MoAgPt (I4mm)

MoAgPt was derived from MoRhPt (I4mm) by replacing Rh by Ag.

Method
r2SCAN: meta-GGA DFT (our DFT code), gave the structure
PBEsol: plane-wave DFT (our DFT code), relaxed for itself

Computing times, on virtual CPUs of a shared Intel Xeon server
Method | k-points | One run
r2SCAN (our DFT code) | 13×13×13 | 1.9 min on 1 CPU
PBEsol (our DFT code) | 13×13×13 | 95 s on 1 CPU
rSCAN (GPAW) | 13×13×13 | not given
OFR2 (VASP) | 13×13×13 | not given
HSE06 (our DFT code) | 11×11×11 | 1.7 min on 6 CPUs
RPA@r2SCAN (VASP) | n/a | not given
PBEsol+DMFT (w2dynamics) | 18×18×18 | not given
One run is the wall time to compute the 3-atom cell from scratch, at fixed geometry with those k-points, plus any analysis of its bands, orbitals and charges, which differs between methods. The RPA's time for a cell covers about twenty starts of its program, on the primitive cell and several k-meshes, which count as one run. DMFT's k-points and times are for primitive cells, which can have fewer atoms, and one run covers its bands and all the iterations of its loop.

The plasma energy is the unscreened one, from the bands' slopes on the Fermi surface, which was sampled on a fine grid of its own, and not on the k-mesh. It is not the plasmon's energy, which is shifted by transitions between bands. Among metals that have been measured, Drude fits to optical data mostly come within 10% of such values for simple and noble metals. They are up to about 40% lower for transition metals and their compounds, and lower still for strongly correlated ones. The mean over directions is a root mean square. Spin-orbit coupling can matter with Pt: in tests on metals with 5d elements, it lowered the plasma energy by 5% typically and 17% at most. The resistivity is only the part that phonons cause in a perfect, ordered crystal, by the Boltzmann equation with harmonic phonons and no thermal expansion. In tests, half of 74 compounds measured 1.1 to 2 times r2SCAN's value, or 1.2 to 2.1 times PBEsol's, in part from their defects. A quarter measured more, carbides often several times as much, and a few about a third less than was computed. Spin-orbit coupling is left out, and can matter with Pt: in tests with Ta, W, Re, Ir and Pt, leaving it out put the resistivity 4 to 36% low. The mean over directions is the inverse of the mean conductivity, and is near a polycrystal's value.

Structure
The crystal is tetragonal (I4mm). Its primitive cell in extended XYZ format, in Å:
3
Lattice="0 -2.7738 0 -2.7738 0 0 1.3869 -1.3869 -6.1804" pbc="T T T"
Mo -1.387 -1.387 -6.044
Ag -1.387 -1.387 -2.017
Pt 0 -2.774 -4.188

Stability
At 0 K, r2SCAN finds no imaginary vibration in a supercell of 375 atoms. In r2SCAN it is unstable against its elements. The RPA's numerical error is about 5 meV per atom in a crystal with a clear gap and 15 in one without, or at times three times that, so it doesn't resolve smaller differences. In RPA@r2SCAN (VASP), at the r2SCAN geometry, this crystal's formation energy from the elements is 0.049 eV/atom.

Properties
Property | Method and value
Formation energy (eV/atom) | r2SCAN gives 0.045, PBEsol gives 0.014
Volume per atom (Å³) | r2SCAN gives 15.85, PBEsol gives 15.49
Resistivity from phonons at 300 K (mean over directions), in μΩ cm | r2SCAN gives 22.6, PBEsol gives 15.5
Drude plasma energy (mean over directions), in eV | r2SCAN gives 5.52, PBEsol gives 5.57

It has no band gap in r2SCAN, and the states at the Fermi level are mainly Mo d and Pt d. It has none in HSE06 either. Dynamical mean-field theory (PBEsol+DMFT in w2dynamics; U = 3.2 eV and J = 0.53 eV on Mo d) describes the paramagnet at 600 K. Such results depend on U and J. The paramagnet is a Fermi liquid. It has a mass enhancement of 1.1 and no large unscreened d moment.